Relaxed structures: Ta2N3

Films of Ta2N3 were cut with (001) or (100) faces. Each has the bulk's composition, and bare surfaces. The in-plane lattice was held at the bulk's, and all atoms relaxed.

Ta2N3 (Pnma), relaxed in PBEsol (VASP):
{"group": "Pnma", "cell": {"a": 8.17, "b": 2.976, "c": 8.095}, "sites": [["N", "4c", 0.046, 0.75, 0.875], ["N", "4c", 0.1209, 0.25, 0.4503], ["N", "4c", 0.2206, 0.75, 0.2013], ["Ta", "4c", 0.0207, 0.25, 0.6872], ["Ta", "4c", 0.1947, 0.25, 0.0046]]}

The (001) surface of Ta2N3 (Pnma), 8.1 Å film, relaxed in PBEsol (VASP):
20
Lattice="8.1694 0 0 0 2.9758 0 0 0 20.3066" pbc="T T F"
N 1.947 2.232 6.309
N 7.595 0.744 6.706
N 5.183 0.744 6.899
Ta 3.78 2.232 6.914
Ta 1.126 0.744 7.429
Ta 6.52 2.232 7.728
N 0.528 2.232 8.847
N 3.54 2.232 8.811
N 6.269 0.744 9.308
Ta 4.358 0.744 10.004
Ta 0.274 0.744 10.302
N 2.184 0.744 10.999
N 4.612 2.232 11.46
N 7.625 2.232 11.496
Ta 2.435 2.232 12.579
Ta 5.211 0.744 12.878
N 1.098 0.744 13.408
Ta 7.865 2.232 13.392
N 3.511 0.744 13.6
N 6.032 2.232 13.998

The (100) surface of Ta2N3 (Pnma), 8.2 Å film, relaxed in PBEsol (VASP):
20
Lattice="2.9758 0 0 0 8.0948 0 0 0 20.6896" pbc="T T F"
N 2.232 2.734 6.36
Ta 0.744 3.81 6.93
N 0.744 0.342 7.286
N 2.232 5.423 7.261
Ta 0.744 6.677 8.075
Ta 2.232 1.353 8.367
N 0.744 3.024 8.716
N 2.232 7.558 9.272
Ta 2.232 4.027 10.008
N 0.744 5.527 10.04
N 2.232 1.479 10.65
Ta 0.744 8.075 10.682
N 0.744 3.51 11.417
N 2.232 7.071 11.974
Ta 0.744 5.401 12.323
Ta 2.232 2.63 12.615
N 0.744 1.375 13.428
N 2.232 4.389 13.403
Ta 2.232 7.857 13.76
N 0.744 6.781 14.33
